Relaxed structures: Ni4GeSi

In Ni4GeSi, one Si atom in 4 was replaced by Al or Bi. All runs used one cell of 24 atoms, in which the atoms and the lattice relaxed.

Ni4GeSi (Pmn21), relaxed in PBEsol:
{"group": "Pmn2_1", "cell": {"a": 3.74, "b": 4.998, "c": 7.087}, "sites": [["Ge", "2a", 0, 0.5389, 0.8876], ["Ni", "2a", 0, 0.0705, 0.9401], ["Ni", "2a", 0, 0.2014, 0.2905], ["Ni", "2a", 0, 0.5877, 0.5612], ["Ni", "2a", 0, 0.7124, 0.2072], ["Si", "2a", 0, 0.0416, 0.6135]]}

Al substituting for Si in Ni4GeSi (Pmn21), 1 in 4, relaxed in PBEsol:
24
Lattice="-3.7496 4.9774 0.0189 -3.7496 -4.9774 -0.0189 3.7496 0.0268 7.1337" pbc="T T T"
Ni -5.631 2.071 0.461
Ni -1.868 2.071 0.461
Si -5.639 -0.213 0.799
Si -1.86 -0.213 0.799
Ni -3.75 -1.444 1.482
Ni -3.75 3.54 1.491
Ni 0 0.998 1.999
Ni -3.75 1.012 2.065
Ge -1.894 -2.727 2.778
Ge -1.856 2.251 2.797
Ni -1.919 -0.376 3.106
Ni -1.831 4.602 3.125
Ni 0 -2.077 3.967
Ni -3.75 -2.04 4.007
Si -3.75 0.231 4.373
Al 0 0.277 4.362
Ni -1.809 -3.485 5.08
Ni -1.941 1.493 5.099
Ni -1.908 -0.958 5.633
Ni 1.908 -0.958 5.633
Ge 0 -2.198 6.315
Ge 0 2.667 6.337
Ni 0 -4.563 6.673
Ni 0 0.361 6.76

Bi substituting for Si in Ni4GeSi (Pmn21), 1 in 4, relaxed in PBEsol:
24
Lattice="-3.8275 5.0311 -0.004 -3.8275 -5.0311 0.004 3.8275 -0.0059 7.2237" pbc="T T T"
Ni -5.742 2.122 0.453
Ni -1.913 2.122 0.453
Si -5.76 -0.188 0.794
Si -1.895 -0.188 0.794
Ni -3.827 -1.432 1.487
Ni -3.827 3.622 1.509
Ni -3.827 1.094 2.007
Ni 0 1.085 1.956
Ge -1.944 -2.703 2.793
Ge -1.884 2.328 2.789
Ni -5.534 -0.348 3.081
Ni -2.12 -0.348 3.081
Ni 0 -2.428 4.009
Ni -3.827 -2.051 4.068
Bi 0 0.114 4.349
Si -3.827 0.213 4.514
Ni -1.837 -3.547 5.202
Ni -1.99 1.485 5.198
Ni -2.001 -1.039 5.781
Ni 2.001 -1.039 5.781
Ge 0 -2.299 6.426
Ge 0 2.661 6.441
Ni 0 -4.656 6.824
Ni 0 0.317 6.9
